Tetragonal Gd2Co2AlAs from first principles

This crystal was built from La2Co2AlAs (P4mm; itself made from NdCoSi by substitution) by replacing La by Gd.

How was it computed?
PBE: plane-wave DFT (VASP), gave the structure
PET-OMat-S: machine-learned potential, relaxed for itself
WC: all-electron DFT with the Wu-Cohen GGA (FLEUR), at the PBE geometry

Computing times, on virtual CPUs of a shared server
Method | k-points | One run
PBE (VASP) | 9×9×5 | not given
WC (FLEUR) | 9×9×5 | 12 min on 8 CPUs
PET-OMat-S | n/a | under 1 s on 1 CPU
One run is the wall time to compute the 6-atom cell from scratch, at fixed geometry with those k-points, plus any analysis of its bands, orbitals and charges, which differs between methods.

The density of states is a broadened average over interpolated bands, and can be 20% or more from the value at the Fermi level itself. PBE: Without U the 4f levels lie too near the Fermi level. WC: The open 4f shell is treated as ordinary bands, which puts it at or too near the Fermi level, so gaps aren't realistic. The spins were started parallel, and another order may lie lower.

What does the calculation predict?
Property | PBE | PET-OMat-S | WC
Formation energy (eV/atom) | −0.618 | −0.611 | n/a
Spin moment per atom (μB) | 2.32 | n/a | 2.47
Volume per atom (Å³) | 18.89 | 19.21 | n/a
Bulk modulus (GPa) | n/a | 54 | n/a
Density of states at E_F (states/eV per atom) | 0.81 | n/a | 0.88

It has no band gap in PBE, and the states at the Fermi level are mainly Co d.

What is known of its stability?
At 0 K, PET-OMat-S finds no imaginary vibration in a supercell of 48 atoms.

Where are the atoms?
The crystal is tetragonal (P4mm). Its primitive cell in fractional coordinates:
a, b, c = 4.091, 4.091, 6.772 Å; α, β, γ = 90°, 90°, 90°
Al 0 0 0.1918
Co 0 0.5 0.9982
Co 0.5 0 0.9982
As 0.5 0.5 0.8036
Gd 0.5 0.5 0.3153
Gd 0 0 0.6929